Relaxed structures: FeNiO2

In FeNiO2, every Fe atom was replaced by Mg, Cr or Mn. Each began in the structure of FeNiO2, and the atoms and the lattice relaxed within its symmetry.

MnNiO2 (P3m1), spin-polarized, relaxed in PBE (VASP):
{"group": "P3m1", "cell": {"a": 3.093, "c": 14.523}, "sites": [["Mn", "1a", 0, 0, 0.0053], ["Mn", "1c", "2/3", "1/3", 0.3392], ["Mn", "1c", "2/3", "1/3", 0.8229], ["Ni", "1a", 0, 0, 0.5021], ["Ni", "1b", "1/3", "2/3", 0.172], ["Ni", "1b", "1/3", "2/3", 0.6572], ["O", "1a", 0, 0, 0.2545], ["O", "1a", 0, 0, 0.7451], ["O", "1b", "1/3", "2/3", 0.4183], ["O", "1b", "1/3", "2/3", 0.915], ["O", "1c", "2/3", "1/3", 0.0883], ["O", "1c", "2/3", "1/3", 0.5803]]}

MgNiO2 (P3m1), held on the lattice of FeNiO2, spin-polarized, relaxed in PBE (VASP):
{"group": "P3m1", "cell": {"a": 3.01, "c": 14.741}, "sites": [["Mg", "1a", 0, 0, 0.0014], ["Mg", "1c", "2/3", "1/3", 0.3331], ["Mg", "1c", "2/3", "1/3", 0.8325], ["Ni", "1a", 0, 0, 0.4989], ["Ni", "1b", "1/3", "2/3", 0.1672], ["Ni", "1b", "1/3", "2/3", 0.6669], ["O", "1a", 0, 0, 0.2511], ["O", "1a", 0, 0, 0.7507], ["O", "1b", "1/3", "2/3", 0.4151], ["O", "1b", "1/3", "2/3", 0.917], ["O", "1c", "2/3", "1/3", 0.0832], ["O", "1c", "2/3", "1/3", 0.5829]]}
